Computed properties of ScInO3 (C2/m)

ScInO3 was derived from GaAlO3 (C2/m; itself made from Ga2O3 by substitution) by replacing Al by In, then replacing Ga by Sc.

Quantum ESPRESSO relaxed the cell in PBEsol, with PseudoDojo 0.4.1 norm-conserving PBEsol pseudopotentials, cutoffs of 80 Ry for the orbitals and 320 Ry for the density, and Gaussian smearing of 0.02 eV. That geometry also served for r2SCAN (VASP). A copy was also relaxed with the machine-learned potential SevenNet-0.

Computing times, on virtual CPUs of a shared server
Method | k-points | One run
PBEsol (Quantum ESPRESSO) | 8×4×8 | 4 min on 8 CPUs
r2SCAN (VASP) | 8×4×8 | not given
SevenNet-0 | n/a | under 1 s on 1 CPU
One run is the wall time to compute the 10-atom cell from scratch, at fixed geometry with those k-points, plus any analysis of its bands, orbitals and charges, which differs between methods.

Property | PBEsol | SevenNet-0 | r2SCAN
Band gap (eV) | 2.89 | n/a | 3.58
Formation energy (eV/atom) | −2.553 | −2.526 | n/a
Volume per atom (Å³) | 12.54 | 13.06 | n/a
Bulk modulus (GPa) | n/a | 133 | n/a
Harmonic-mean electron mass (m_e) | 0.413 | n/a | 0.440
Harmonic-mean hole mass (m_e) | 2.71 | n/a | 2.75

In PBEsol the gap is indirect; the valence edge is mainly O p; the conduction edge is mainly In s and O s.

At 0 K, SevenNet-0 finds no imaginary vibration in a supercell of 20 atoms.

The crystal is monoclinic (C2/m). Its primitive cell in POSCAR format:
ScInO3
1.0
0 3.208 0
-1.5962 0 6.6219
5.9646 -1.604 -0.2506
O In Sc
6 2 2
Direct
0.5219 0.789 0.0438
0.4781 0.211 0.9562
0.8395 0.4759 0.679
0.1605 0.5241 0.321
0.2074 0.1498 0.4148
0.7926 0.8502 0.5852
0.8643 0.1754 0.7286
0.1357 0.8246 0.2714
0.3507 0.6677 0.7014
0.6493 0.3323 0.2987

Sc has 6 O at 1.98 to 2.25 Å; In has 6 O at 2.07 to 2.44 Å.